Relaxed structures: Cd2ZnS3

In Cd2ZnS3, every S atom was replaced by Se or Te. Each began in the structure of Cd2ZnS3, and the atoms and the lattice relaxed within its symmetry.

Cd2ZnS3 (P3m1), relaxed in PBEsol (VASP):
{"group": "P3m1", "cell": {"a": 3.999, "c": 19.826}, "sites": [["Cd", "1a", 0, 0, 0.4973], ["Cd", "1b", "1/3", "2/3", 0.672], ["Cd", "1c", "2/3", "1/3", 0.3227], ["Cd", "1c", "2/3", "1/3", 0.8468], ["S", "1a", 0, 0, 0.1249], ["S", "1a", 0, 0, 0.6238], ["S", "1b", "1/3", "2/3", 0.275], ["S", "1b", "1/3", "2/3", 0.7985], ["S", "1c", "2/3", "1/3", 0.4491], ["S", "1c", "2/3", "1/3", 0.9738], ["Zn", "1a", 0, 0, 0.0078], ["Zn", "1b", "1/3", "2/3", 0.1584]]}

Cd2ZnS3 (P3m1), relaxed in LDA (GPAW):
{"group": "P3m1", "cell": {"a": 3.942, "c": 19.561}, "sites": [["Cd", "1a", 0, 0, 0.4974], ["Cd", "1b", "1/3", "2/3", 0.672], ["Cd", "1c", "2/3", "1/3", 0.3229], ["Cd", "1c", "2/3", "1/3", 0.8468], ["S", "1a", 0, 0, 0.1248], ["S", "1a", 0, 0, 0.6237], ["S", "1b", "1/3", "2/3", 0.2751], ["S", "1b", "1/3", "2/3", 0.7983], ["S", "1c", "2/3", "1/3", 0.4492], ["S", "1c", "2/3", "1/3", 0.9737], ["Zn", "1a", 0, 0, 0.0076], ["Zn", "1b", "1/3", "2/3", 0.1584]]}

Cd2ZnS3 (P3m1), relaxed in r2SCAN (GPAW):
{"group": "P3m1", "cell": {"a": 4.02, "c": 19.963}, "sites": [["Cd", "1a", 0, 0, 0.4973], ["Cd", "1b", "1/3", "2/3", 0.6721], ["Cd", "1c", "2/3", "1/3", 0.3225], ["Cd", "1c", "2/3", "1/3", 0.8471], ["S", "1a", 0, 0, 0.1248], ["S", "1a", 0, 0, 0.6236], ["S", "1b", "1/3", "2/3", 0.2746], ["S", "1b", "1/3", "2/3", 0.7985], ["S", "1c", "2/3", "1/3", 0.4488], ["S", "1c", "2/3", "1/3", 0.974], ["Zn", "1a", 0, 0, 0.0083], ["Zn", "1b", "1/3", "2/3", 0.1585]]}

Cd2ZnSe3 (P3m1), relaxed in PBEsol (VASP):
{"group": "P3m1", "cell": {"a": 4.189, "c": 20.717}, "sites": [["Cd", "1a", 0, 0, 0.4975], ["Cd", "1b", "1/3", "2/3", 0.6714], ["Cd", "1c", "2/3", "1/3", 0.3235], ["Cd", "1c", "2/3", "1/3", 0.8457], ["Se", "1a", 0, 0, 0.125], ["Se", "1a", 0, 0, 0.624], ["Se", "1b", "1/3", "2/3", 0.2765], ["Se", "1b", "1/3", "2/3", 0.798], ["Se", "1c", "2/3", "1/3", 0.45], ["Se", "1c", "2/3", "1/3", 0.9727], ["Zn", "1a", 0, 0, 0.0069], ["Zn", "1b", "1/3", "2/3", 0.1589]]}

Cd2ZnSe3 (P3m1), relaxed in r2SCAN (GPAW):
{"group": "P3m1", "cell": {"a": 4.208, "c": 20.839}, "sites": [["Cd", "1a", 0, 0, 0.4974], ["Cd", "1b", "1/3", "2/3", 0.6716], ["Cd", "1c", "2/3", "1/3", 0.3233], ["Cd", "1c", "2/3", "1/3", 0.8459], ["Se", "1a", 0, 0, 0.1249], ["Se", "1a", 0, 0, 0.6239], ["Se", "1b", "1/3", "2/3", 0.2761], ["Se", "1b", "1/3", "2/3", 0.798], ["Se", "1c", "2/3", "1/3", 0.4498], ["Se", "1c", "2/3", "1/3", 0.9728], ["Zn", "1a", 0, 0, 0.0074], ["Zn", "1b", "1/3", "2/3", 0.159]]}

Cd2ZnTe3 (P3m1), relaxed in PBEsol (VASP):
{"group": "P3m1", "cell": {"a": 4.486, "c": 22.094}, "sites": [["Cd", "1a", 0, 0, 0.4978], ["Cd", "1b", "1/3", "2/3", 0.6707], ["Cd", "1c", "2/3", "1/3", 0.3249], ["Cd", "1c", "2/3", "1/3", 0.8438], ["Te", "1a", 0, 0, 0.1249], ["Te", "1a", 0, 0, 0.6244], ["Te", "1b", "1/3", "2/3", 0.2787], ["Te", "1b", "1/3", "2/3", 0.7973], ["Te", "1c", "2/3", "1/3", 0.4514], ["Te", "1c", "2/3", "1/3", 0.9707], ["Zn", "1a", 0, 0, 0.0056], ["Zn", "1b", "1/3", "2/3", 0.1598]]}

Cd2ZnTe3 (P3m1), relaxed in LDA (GPAW):
{"group": "P3m1", "cell": {"a": 4.416, "c": 21.745}, "sites": [["Cd", "1a", 0, 0, 0.4978], ["Cd", "1b", "1/3", "2/3", 0.6706], ["Cd", "1c", "2/3", "1/3", 0.3251], ["Cd", "1c", "2/3", "1/3", 0.8436], ["Te", "1a", 0, 0, 0.125], ["Te", "1a", 0, 0, 0.6243], ["Te", "1b", "1/3", "2/3", 0.2789], ["Te", "1b", "1/3", "2/3", 0.7972], ["Te", "1c", "2/3", "1/3", 0.4516], ["Te", "1c", "2/3", "1/3", 0.9705], ["Zn", "1a", 0, 0, 0.0055], ["Zn", "1b", "1/3", "2/3", 0.1599]]}

Cd2ZnTe3 (P3m1), relaxed in r2SCAN (GPAW):
{"group": "P3m1", "cell": {"a": 4.513, "c": 22.253}, "sites": [["Cd", "1a", 0, 0, 0.4977], ["Cd", "1b", "1/3", "2/3", 0.6707], ["Cd", "1c", "2/3", "1/3", 0.3247], ["Cd", "1c", "2/3", "1/3", 0.8439], ["Te", "1a", 0, 0, 0.1249], ["Te", "1a", 0, 0, 0.6242], ["Te", "1b", "1/3", "2/3", 0.2786], ["Te", "1b", "1/3", "2/3", 0.7972], ["Te", "1c", "2/3", "1/3", 0.4512], ["Te", "1c", "2/3", "1/3", 0.9707], ["Zn", "1a", 0, 0, 0.0061], ["Zn", "1b", "1/3", "2/3", 0.16]]}

Cd2ZnSe3 (P3m1), held on the lattice of Cd2ZnS3, relaxed in PBEsol (VASP):
{"group": "P3m1", "cell": {"a": 3.999, "c": 19.826}, "sites": [["Cd", "1a", 0, 0, 0.4979], ["Cd", "1b", "1/3", "2/3", 0.6731], ["Cd", "1c", "2/3", "1/3", 0.3228], ["Cd", "1c", "2/3", "1/3", 0.8485], ["Se", "1a", 0, 0, 0.125], ["Se", "1a", 0, 0, 0.6239], ["Se", "1b", "1/3", "2/3", 0.274], ["Se", "1b", "1/3", "2/3", 0.799], ["Se", "1c", "2/3", "1/3", 0.4487], ["Se", "1c", "2/3", "1/3", 0.9751], ["Zn", "1a", 0, 0, 0.0062], ["Zn", "1b", "1/3", "2/3", 0.1559]]}

Cd2ZnSe3 (P3m1), held on the lattice of Cd2ZnS3, relaxed in r2SCAN (GPAW):
{"group": "P3m1", "cell": {"a": 4.02, "c": 19.964}, "sites": [["Cd", "1a", 0, 0, 0.4979], ["Cd", "1b", "1/3", "2/3", 0.673], ["Cd", "1c", "2/3", "1/3", 0.3228], ["Cd", "1c", "2/3", "1/3", 0.8484], ["Se", "1a", 0, 0, 0.1249], ["Se", "1a", 0, 0, 0.6237], ["Se", "1b", "1/3", "2/3", 0.2739], ["Se", "1b", "1/3", "2/3", 0.7988], ["Se", "1c", "2/3", "1/3", 0.4486], ["Se", "1c", "2/3", "1/3", 0.9749], ["Zn", "1a", 0, 0, 0.0067], ["Zn", "1b", "1/3", "2/3", 0.1564]]}
